Tetragonal SrCuZnGe2 from first principles

The starting structure is that of SrCu2Ge2 (I4/mmm), with half of the Cu replaced by Zn in one ordered arrangement.

PBEsol: plane-wave DFT (Quantum ESPRESSO), gave the structure
PET-OMat-S: machine-learned potential, relaxed for itself

Computing times, on virtual CPUs of a shared server
Method | k-points | One run
PBEsol (Quantum ESPRESSO) | 9×9×9 | 66 s on 8 CPUs
PET-OMat-S | n/a | under 1 s on 1 CPU
One run is the wall time to compute the 5-atom cell from scratch, at fixed geometry with those k-points, plus any analysis of its bands, orbitals and charges, which differs between methods.

The density of states is a broadened average over interpolated bands, and can be 20% or more from the value at the Fermi level itself.

Property | PBEsol | PET-OMat-S
Formation energy (eV/atom) | −0.414 | −0.382
Volume per atom (Å³) | 18.61 | 19.70
Bulk modulus (GPa) | n/a | 61
Density of states at E_F (states/eV per atom) | 0.23 | n/a

It has no band gap in PBEsol.

At 0 K, PET-OMat-S finds no imaginary vibration in a supercell of 40 atoms.

The crystal is tetragonal (I-4m2). Its primitive cell in JSON:
{"lattice_angstrom": [[-4.2158, 0.0, 0.0], [0.0, 4.2158, 0.0], [2.1079, -2.1079, -5.2344]], "species": ["Cu", "Zn", "Ge", "Ge", "Sr"], "fractional": [[0.25, 0.75, 0.5], [0.75, 0.25, 0.5], [0.3792, 0.3792, 0.7584], [0.6208, 0.6208, 0.2416], [0.0, 0.0, 0.0]]}